Relaxed structures from a DFT study of Si (Fd-3m) with C on 1.85% of the Si sites (9.2×10²⁰ cm⁻³); periodic array of neutral dopants, at the undoped r2SCAN lattice

They can include metastable forms, forms that only their symmetry keeps from distorting, and reference structures, such as a clean host or a free molecule. Many lattices were held, and may come from another functional.

A doped cell (Si53C), relaxed in r2SCAN on the undoped crystal's lattice:
{"group": "F-43m", "cell": {"a": 16.333}, "sites": [["C", "4b", 0, 0, 0.5], ["Si", "4c", 0.25, 0.25, 0.25], ["Si", "16e", 0.0725, 0.0725, 0.5725], ["Si", "16e", 0.0833, 0.0833, 0.9167], ["Si", "16e", 0.1667, 0.1667, 0.1667], ["Si", "16e", 0.1667, 0.1667, 0.8333], ["Si", "24f", 0, 0, 0.1669], ["Si", "24g", 0.0834, 0.25, 0.75], ["Si", "48h", 0.0003, 0.1639, 0.3361], ["Si", "48h", 0.0835, 0.0835, 0.2502]]}
